Tetragonal Cu8Pb from first principles

This crystal was built from Cu8Ge (I4/mmm) by replacing Ge by Pb.

Method
Structure relaxed by r2SCAN in the program VASP. Relaxed separately: the machine-learned potential SevenNet-0.

Computing times, on virtual CPUs of a shared AMD EPYC server
Method | k-points | One run
r2SCAN (VASP) | 10×10×10 | not given
r2SCAN (GPAW) | 10×10×10 | 4.3 min on 8 CPUs
SCAN+rVV10 (VASP) | 10×10×10 | not given
SevenNet-0 | n/a | under 1 s on 1 CPU
One run is the wall time to compute the 9-atom cell from scratch, at fixed geometry with those k-points, plus any analysis of its bands, orbitals and charges, which differs between methods.

The density of states is a broadened average over interpolated bands, and can be 20% or more from the value at the Fermi level itself.

Structure
The crystal is tetragonal (I4/mmm). Its primitive cell in POSCAR format:
Cu8Pb
1.0
3.95 -3.95 1.8854
-3.95 3.95 1.8854
-3.95 -3.95 -1.8854
Cu Pb
8 1
Direct
0.3213 0.3213 0.6425
0.6787 0.6787 0.3575
0.3213 0.6787 0
0.6787 0.3213 0
0 0.3445 0.3445
0 0.6555 0.6555
0.3445 0 0.3445
0.6555 0 0.6555
0 0 0

Properties
Formation energy (eV/atom): r2SCAN gives 0.131, SevenNet-0 gives 0.140
Volume per atom (Å³): r2SCAN gives 13.07, SevenNet-0 gives 13.58
Bulk modulus (GPa): SevenNet-0 gives 104
Density of states at E_F (states/eV per atom): r2SCAN gives 0.28

It has no band gap in r2SCAN, and the states at the Fermi level are mainly Cu d and Cu p. The tight-binding model GFN1-xTB disagrees on the volume per atom, giving 15.20 Å³.

Stability
At 0 K, SevenNet-0 finds no imaginary vibration in a supercell of 72 atoms. In r2SCAN it is unstable against its elements.